Computed properties of K2MgBr2I2 (I4/mmm)

K2MgBr2I2 was built from K2MgCl2I2 (I4/mmm) by replacing Cl by Br.

Method
Structure relaxed by HSE06 in our DFT code. Relaxed separately: r2SCAN (our DFT code), the machine-learned potential SevenNet-0 and PBEsol (our DFT code).

Computing times, on virtual CPUs of a shared AMD EPYC server
Method | k-points | One run
HSE06 (our DFT code) | 5×5×5 | 48 s on 4 CPUs
HSE06 (VASP) | 3×3×3 | not given
PBEsol (our DFT code) | 5×5×5 | 21 s on 1 CPU
r2SCAN (our DFT code) | 5×5×5 | 36 s on 1 CPU
HSE06+BSE (VASP) | 5×5×5 | not given
SevenNet-0 | n/a | under 1 s on 1 CPU
One run is the wall time to compute the 7-atom cell from scratch, at fixed geometry with those k-points, plus any analysis of its bands, orbitals and charges, which differs between methods. Semilocal runs correct the energies, forces and stresses of HSE06 (VASP) for a coarse k-mesh, and a single run's time leaves them out. The time of a method with +BSE in its name includes its semilocal bands and screening, but not the run whose gap it borrows.

A machine-learned potential finds that this structure, once disturbed, distorts and gains at least 5 meV per atom. Spin-orbit coupling is left out of the properties listed below, though the crystal holds I. The formation energy's elemental references include the Br2 molecule and the I2 molecule.

Properties
Property | HSE06 | r2SCAN | SevenNet-0 | PBEsol
Band gap (eV) | 4.24 | 3.92 | n/a | 3.19
Formation energy (eV/atom) | −1.666 | −1.805 | −1.600 | −1.618
Volume per atom (Å³) | 36.22 | 35.65 | 36.67 | 34.72
Mean static permittivity | n/a | n/a | n/a | 9.8
Bulk modulus (GPa) | n/a | n/a | 18 | 17
Harmonic-mean electron mass (m_e) | n/a | 0.423 | n/a | 0.369
Mean electronic permittivity | n/a | n/a | n/a | 3.31
Shear modulus (GPa) | n/a | n/a | 5 | 8
Debye temperature from elasticity (K) | n/a | n/a | 120 | 150

In HSE06 the gap is indirect. Excitons were added by the Bethe-Salpeter equation (HSE06+BSE, in VASP), on PBEsol bands moved rigidly to the gap of HSE06. The equation's k-mesh and limited bands can put its refractive index 5% off, or 10% near the absorption edge. HSE06's gap is often 1 to 3 eV too narrow in a wide-gap crystal, and about 1 eV in a thin film, which puts the excitons too low by as much, and an index up to 15% too high. In HSE06+BSE, the mean refractive index at 589 nm is 2.01.

Stability
At 0 K, HSE06 finds no imaginary vibration at the zone centre.

Structure
{"space_group": "I4/mmm (No. 139)", "abc_angstrom": [5.326, 5.326, 17.875], "angles": [90, 90, 90], "sites": [["Mg", "2a", 0, 0, 0], ["Br", "4c", 0, 0.5, 0], ["K", "4e", 0, 0, 0.3653], ["I", "4e", 0, 0, 0.1633]]}

Mg has 4 Br at 2.66 and 2 I at 2.92 Å.